Relaxed structures: Sc2AlN3

In Sc2AlN3, one Al atom in 6 was replaced by B or Pb. All runs used one cell of 36 atoms, in which the atoms and the lattice relaxed.

B substituting for Al in Sc2AlN3 (Cmc21), 1 in 6, relaxed in PBEsol (VASP):
36
Lattice="0.0829 -6.0362 -4.4872 -5.4005 3.1041 -4.5057 5.2906 2.9441 -4.485" pbc="T T T"
Sc -1.756 -0.998 -11.549
Sc 1.764 -1.047 -11.49
Al -0.071 2.037 -11.363
N -1.687 -1.028 -9.37
N -0.108 2.208 -9.441
Al 0.001 -2.03 -9.279
Sc 3.671 -1.957 -9.297
Sc -3.604 -1.863 -9.264
N 1.734 -1.105 -9.347
Sc 1.62 1.048 -9.26
Sc -1.821 1.056 -9.261
Al -0.102 4.027 -9.054
N -0.036 -2.116 -7.37
N 3.674 -1.99 -7.092
N -3.705 -1.885 -7.079
Sc 1.692 -1.137 -7.068
N 1.614 0.992 -7.063
N -1.732 1.126 -7.081
Sc 3.602 1.903 -7.141
N -0.083 3.899 -7.116
Al 0.084 -3.913 -6.96
Sc -3.649 2.046 -6.995
Sc -1.709 -1.024 -6.926
Al -0.04 2.016 -6.903
N 0.17 -3.647 -4.968
N 0.012 2.12 -4.962
N 1.55 -1.313 -4.792
N -1.916 -0.887 -4.805
Sc 1.677 0.967 -4.811
Sc -1.807 1.134 -4.769
N 3.656 1.888 -4.848
N -3.757 2.046 -4.834
B 0.53 -2.343 -4.341
N 0.073 -2.211 -2.92
N 1.625 1.046 -2.602
N -1.654 1.121 -2.556

Pb substituting for Al in Sc2AlN3 (Cmc21), 1 in 6, spin-polarized, relaxed in PBEsol (VASP):
36
Lattice="0 -6.2185 -4.4723 -5.4151 3.106 -4.4678 5.4151 3.106 -4.4678" pbc="T T T"
Sc -1.738 -1.086 -11.465
Sc 1.738 -1.086 -11.465
Al 0 2.072 -11.279
N -1.696 -1.108 -9.257
N 1.696 -1.108 -9.257
N 0 2.214 -9.284
Sc -3.64 -2.081 -9.243
Al 0 -2.106 -9.186
Sc 3.64 -2.081 -9.243
Sc -1.693 1.057 -9.217
Sc 1.693 1.057 -9.217
Al 0 4.124 -9.194
N 0 -2.238 -7.192
N 0 3.99 -7.088
Al 0 -4.18 -7.016
N -3.746 -2.013 -7.023
N 3.746 -2.013 -7.023
Sc -1.805 -1.066 -7.02
Sc 1.805 -1.066 -7.02
N -1.684 1.081 -7.006
N 1.684 1.081 -7.006
Sc -3.616 2.051 -6.995
Sc 3.616 2.051 -6.995
Al 0 2.094 -6.905
N 0 -4.245 -4.994
N 0 2.209 -4.851
Pb 0 -2.086 -4.768
N -1.977 -0.953 -4.774
N 1.977 -0.953 -4.774
Sc -1.8 1.126 -4.762
Sc 1.8 1.126 -4.762
N -3.72 2.031 -4.777
N 3.72 2.031 -4.777
N -1.728 1.086 -2.576
N 1.728 1.086 -2.576
N 0 -2.221 -2.403
